Monoclinic Ga2AlBN2As2 from first principles

Ga2AlBN2As2 was modelled from GaAlNP (P3m1; itself made from AlN by substitution) by replacing P by As, then making a 1 + 1 superlattice of Al and B (11-20) planes.

The geometry is from PBEsol (420 eV cutoff) under symmetry constraints. Values from the machine-learned potential SevenNet-l3i5 follow a separate relaxation.

Computing times, on virtual CPUs of a shared Intel Xeon (Granite Rapids) server
Method | k-points | One run
PBEsol | 12×7×7 | 3.3 min on 2 CPUs
r2SCAN | 12×7×7 | 4.3 min on 1 CPU
HSE06 | 7×4×4 | 5.1 min on 2 CPUs
SevenNet-l3i5 | n/a | under 1 s on 1 CPU
One run is the wall time to compute the 8-atom cell from scratch, at fixed geometry with those k-points, plus any analysis of its bands, orbitals and charges, which differs between methods.

The density of states is a broadened average over interpolated bands, and can be 20% or more from the value at the Fermi level itself.

The crystal is monoclinic (Pm). Its primitive cell in JSON:
{"lattice_angstrom": [[0.0, 0.0, 3.3659], [5.6651, -0.0126, 0.0], [-0.013, 6.1005, 0.0]], "species": ["N", "N", "B", "Al", "As", "As", "Ga", "Ga"], "fractional": [[0.0, 0.6702, 0.3308], [0.5, 0.6148, 0.8273], [0.0, 0.9463, 0.3349], [0.5, 0.9436, 0.8293], [0.0, 0.116, 0.0411], [0.5, 0.1055, 0.4776], [0.0, 0.5396, 0.0025], [0.5, 0.5439, 0.4898]]}

Method | Formation energy (eV/atom) | Volume per atom (Å³) | Bulk modulus (GPa) | Density of states within 0.4 eV of E_F (states/eV per atom)
PBEsol | −0.214 | 14.54 | n/a | 0.10
SevenNet-l3i5 | −0.189 | 15.03 | 74 | n/a

It has no band gap in PBEsol.

At 0 K, SevenNet-l3i5 finds no imaginary vibration in a supercell of 16 atoms.